Relaxed structures: AlVC2

One point defect at a time was put into AlVC2: V vacancy; Al interstitial; H interstitial. The perfect cell has 28 atoms. Its lattice was held, and the atoms relaxed.

A neutral V vacancy in AlVC2 (R3m), 28-atom cell, relaxed in PBEsol (VASP):
{"group": "R3", "cell": {"a": 8.601, "c": 15.294}, "sites": [["Al", "3a", 0, 0, 0.7725], ["Al", "9b", 0.0464, 0.2366, 0.4407], ["Al", "9b", 0.1324, 0.7154, 0.7701], ["C", "3a", 0, 0, 0.1], ["C", "3a", 0, 0, 0.6387], ["C", "9b", 0.0495, 0.2383, 0.816], ["C", "9b", 0.0512, 0.2646, 0.3099], ["C", "9b", 0.1371, 0.7092, 0.6346], ["C", "9b", 0.1431, 0.7134, 0.1491], ["V", "9b", 0.043, 0.2348, 0.9357], ["V", "9b", 0.1456, 0.715, 0.2682]]}

A neutral Al interstitial in AlVC2 (R3m), 28-atom cell, spin-polarized, relaxed in PBEsol (VASP):
{"group": "R3", "cell": {"a": 8.601, "c": 15.294}, "sites": [["Al", "3a", 0, 0, 0.6278], ["Al", "3a", 0, 0, 0.8731], ["Al", "9b", 0.0442, 0.2332, 0.2941], ["Al", "9b", 0.1277, 0.716, 0.637], ["C", "3a", 0, 0, 0.4936], ["C", "3a", 0, 0, 0.9975], ["C", "9b", 0.0409, 0.2355, 0.6687], ["C", "9b", 0.0627, 0.2362, 0.1603], ["C", "9b", 0.146, 0.7104, 0.0055], ["C", "9b", 0.1521, 0.7136, 0.4949], ["V", "3a", 0, 0, 0.1204], ["V", "9b", 0.0532, 0.2634, 0.7859], ["V", "9b", 0.1365, 0.704, 0.1241]]}

A neutral H interstitial in AlVC2 (R3m), 28-atom cell, relaxed in PBEsol (VASP):
{"group": "R3", "cell": {"a": 8.601, "c": 15.294}, "sites": [["Al", "3a", 0, 0, 0.628], ["Al", "9b", 0.0458, 0.2356, 0.2942], ["Al", "9b", 0.1325, 0.7179, 0.6293], ["C", "3a", 0, 0, 0.4932], ["C", "3a", 0, 0, 0.9927], ["C", "9b", 0.0431, 0.2356, 0.6709], ["C", "9b", 0.0463, 0.2319, 0.1588], ["C", "9b", 0.1438, 0.7126, 0.0046], ["C", "9b", 0.144, 0.716, 0.4937], ["H", "3a", 0, 0, 0.919], ["V", "3a", 0, 0, 0.1168], ["V", "9b", 0.0493, 0.2397, 0.7893], ["V", "9b", 0.1423, 0.7141, 0.1231]]}
